Relaxed structures: Au2GaAlS4

Hydrostatic pressure was applied to Au2GaAlS4. The atoms and the lattice relaxed at each pressure.

Au2GaAlS4 (I-4), unstable to distortion according to a learned potential, relaxed in PBE (VASP):
{"group": "I-4", "cell": {"a": 5.667, "c": 10.719}, "sites": [["Al", "2d", 0, 0.5, 0.75], ["Au", "2b", 0, 0, 0.5], ["Au", "2c", 0, 0.5, 0.25], ["Ga", "2a", 0, 0, 0], ["S", "8g", 0.217, 0.2526, 0.8736]]}

Au2GaAlS4 (I-4), at 1.5 GPa, relaxed in PBE (VASP):
{"group": "I-4", "cell": {"a": 5.632, "c": 10.636}, "sites": [["Al", "2d", 0, 0.5, 0.75], ["Au", "2b", 0, 0, 0.5], ["Au", "2c", 0, 0.5, 0.25], ["Ga", "2a", 0, 0, 0], ["S", "8g", 0.2174, 0.2525, 0.8737]]}

Au2GaAlS4 (I-4), at 3 GPa, relaxed in PBE (VASP):
{"group": "I-4", "cell": {"a": 5.602, "c": 10.559}, "sites": [["Al", "2d", 0, 0.5, 0.75], ["Au", "2b", 0, 0, 0.5], ["Au", "2c", 0, 0.5, 0.25], ["Ga", "2a", 0, 0, 0], ["S", "8g", 0.2177, 0.2524, 0.8737]]}

Au2GaAlS4 (I-4), at 4.5 GPa, relaxed in PBE (VASP):
{"group": "I-4", "cell": {"a": 5.574, "c": 10.484}, "sites": [["Al", "2d", 0, 0.5, 0.75], ["Au", "2b", 0, 0, 0.5], ["Au", "2c", 0, 0.5, 0.25], ["Ga", "2a", 0, 0, 0], ["S", "8g", 0.2179, 0.2523, 0.8737]]}

Au2GaAlS4 (I-4), at 6 GPa, relaxed in PBE (VASP):
{"group": "I-4", "cell": {"a": 5.55, "c": 10.413}, "sites": [["Al", "2d", 0, 0.5, 0.75], ["Au", "2b", 0, 0, 0.5], ["Au", "2c", 0, 0.5, 0.25], ["Ga", "2a", 0, 0, 0], ["S", "8g", 0.2182, 0.2523, 0.8737]]}
